Relaxed structures: Ag2Cu5

Films of Ag2Cu5 with (100) faces were cut to different thicknesses. Each has the bulk's composition, and bare surfaces. The in-plane lattice was held at the bulk's, and all atoms relaxed.

The (100) surface of Ag2Cu5 (I4/mmm), 4.1 Å film, relaxed in r2SCAN:
21
Lattice="23.7259 0 0 0 2.7845 0 0 0 15.7551" pbc="T T F"
Cu 11.863 1.392 6.386
Cu 1.446 1.392 6.537
Ag 4.752 1.392 6.487
Ag 18.973 1.392 6.487
Cu 22.28 1.392 6.537
Cu 8.982 1.392 6.655
Cu 14.744 1.392 6.655
Cu 0 0 7.878
Cu 2.943 0 7.878
Ag 6.978 0 7.878
Cu 10.552 0 7.878
Cu 13.174 0 7.878
Ag 16.748 0 7.878
Cu 20.783 0 7.878
Cu 8.982 1.392 9.1
Cu 14.744 1.392 9.1
Cu 1.446 1.392 9.218
Cu 22.28 1.392 9.218
Ag 4.752 1.392 9.268
Ag 18.973 1.392 9.268
Cu 11.863 1.392 9.369

The (100) surface of Ag2Cu5 (I4/mmm), 4.1 Å film, relaxed in PBEsol:
21
Lattice="23.7606 0 0 0 2.7552 0 0 0 15.7551" pbc="T T F"
Cu 11.88 1.378 6.379
Ag 4.812 1.378 6.502
Ag 18.948 1.378 6.502
Cu 1.48 1.378 6.565
Cu 22.28 1.378 6.565
Cu 8.988 1.378 6.663
Cu 14.773 1.378 6.663
Cu 0 0 7.878
Cu 3.01 0 7.878
Ag 6.999 0 7.878
Cu 10.574 0 7.878
Cu 13.187 0 7.878
Ag 16.762 0 7.878
Cu 20.751 0 7.878
Cu 8.988 1.378 9.093
Cu 14.773 1.378 9.093
Cu 1.48 1.378 9.19
Cu 22.28 1.378 9.19
Ag 4.812 1.378 9.253
Ag 18.948 1.378 9.253
Cu 11.88 1.378 9.376

The (100) surface of Ag2Cu5 (I4/mmm), 5.5 Å film, relaxed in r2SCAN:
28
Lattice="23.7259 0 0 0 2.7845 0 0 0 17.1327" pbc="T T F"
Cu 1.916 1.392 6.407
Cu 21.81 1.392 6.407
Ag 4.801 1.392 6.548
Ag 18.924 1.392 6.548
Cu 11.863 1.392 6.699
Cu 9.315 1.392 6.777
Cu 14.411 1.392 6.777
Cu 0 0 7.113
Ag 7.084 0 7.516
Ag 16.642 0 7.516
Cu 3.132 0 7.984
Cu 20.594 0 7.984
Cu 10.619 0 8.304
Cu 13.106 0 8.304
Cu 1.243 1.392 8.829
Cu 22.482 1.392 8.829
Cu 8.731 1.392 9.148
Cu 14.995 1.392 9.148
Ag 4.779 1.392 9.616
Ag 18.947 1.392 9.616
Cu 11.863 1.392 10.02
Cu 0 0 10.434
Cu 2.548 0 10.356
Cu 21.178 0 10.356
Ag 7.061 0 10.585
Ag 16.664 0 10.585
Cu 9.947 0 10.726
Cu 13.779 0 10.726

The (100) surface of Ag2Cu5 (I4/mmm), 5.5 Å film, relaxed in PBEsol:
28
Lattice="23.7606 0 0 0 2.7552 0 0 0 17.1327" pbc="T T F"
Cu 1.936 1.378 6.39
Cu 21.824 1.378 6.39
Ag 4.827 1.378 6.577
Ag 18.934 1.378 6.577
Cu 11.88 1.378 6.721
Cu 9.326 1.378 6.803
Cu 14.435 1.378 6.803
Cu 0 0 7.075
Ag 7.085 0 7.557
Ag 16.676 0 7.557
Cu 3.141 0 7.977
Cu 20.62 0 7.977
Cu 10.642 0 8.335
Cu 13.118 0 8.335
Cu 1.238 1.378 8.797
Cu 22.522 1.378 8.797
Cu 8.739 1.378 9.156
Cu 15.021 1.378 9.156
Ag 4.796 1.378 9.576
Ag 18.965 1.378 9.576
Cu 11.88 1.378 10.057
Cu 2.555 0 10.33
Cu 21.206 0 10.33
Cu 0 0 10.412
Ag 7.054 0 10.556
Ag 16.707 0 10.556
Cu 9.944 0 10.743
Cu 13.816 0 10.743

The (100) surface of Ag2Cu5 (I4/mmm), 6.9 Å film, relaxed in r2SCAN:
35
Lattice="23.7259 0 0 0 2.7845 0 0 0 18.5102" pbc="T T F"
Ag 4.598 1.392 6.413
Ag 19.128 1.392 6.413
Cu 1.67 1.392 6.618
Cu 8.975 1.392 6.588
Cu 14.751 1.392 6.588
Cu 22.056 1.392 6.618
Cu 11.863 1.392 6.728
Ag 6.933 0 7.52
Ag 16.792 0 7.52
Cu 0 0 7.733
Cu 3.057 0 8.027
Cu 10.27 0 8.007
Cu 13.456 0 8.007
Cu 20.669 0 8.027
Cu 1.387 1.392 9.255
Ag 5.078 1.392 9.255
Cu 8.56 1.392 9.255
Cu 11.863 1.392 9.255
Cu 15.166 1.392 9.255
Ag 18.648 1.392 9.255
Cu 22.338 1.392 9.255
Cu 3.057 0 10.484
Cu 10.27 0 10.503
Cu 13.456 0 10.503
Cu 20.669 0 10.484
Cu 0 0 10.777
Ag 6.933 0 10.99
Ag 16.792 0 10.99
Cu 11.863 1.392 11.782
Cu 1.67 1.392 11.892
Cu 8.975 1.392 11.922
Cu 14.751 1.392 11.922
Cu 22.056 1.392 11.892
Ag 4.598 1.392 12.097
Ag 19.128 1.392 12.097

The (100) surface of Ag2Cu5 (I4/mmm), 6.9 Å film, relaxed in PBEsol:
35
Lattice="23.7606 0 0 0 2.7552 0 0 0 18.5102" pbc="T T F"
Ag 4.612 1.378 6.448
Ag 19.148 1.378 6.448
Cu 1.69 1.378 6.622
Cu 8.933 1.378 6.632
Cu 14.828 1.378 6.632
Cu 22.071 1.378 6.622
Cu 11.88 1.378 6.744
Ag 6.908 0 7.565
Ag 16.852 0 7.565
Cu 0 0 7.724
Cu 3.067 0 8.038
Cu 10.278 0 8.013
Cu 13.482 0 8.013
Cu 20.694 0 8.038
Cu 1.381 1.378 9.255
Ag 5.064 1.378 9.255
Cu 8.552 1.378 9.255
Cu 11.88 1.378 9.255
Cu 15.208 1.378 9.255
Ag 18.697 1.378 9.255
Cu 22.379 1.378 9.255
Cu 3.067 0 10.473
Cu 10.278 0 10.497
Cu 13.482 0 10.497
Cu 20.694 0 10.473
Cu 0 0 10.787
Ag 6.908 0 10.945
Ag 16.852 0 10.945
Cu 11.88 1.378 11.766
Cu 1.69 1.378 11.888
Cu 8.933 1.378 11.878
Cu 14.828 1.378 11.878
Cu 22.071 1.378 11.888
Ag 4.612 1.378 12.062
Ag 19.148 1.378 12.062
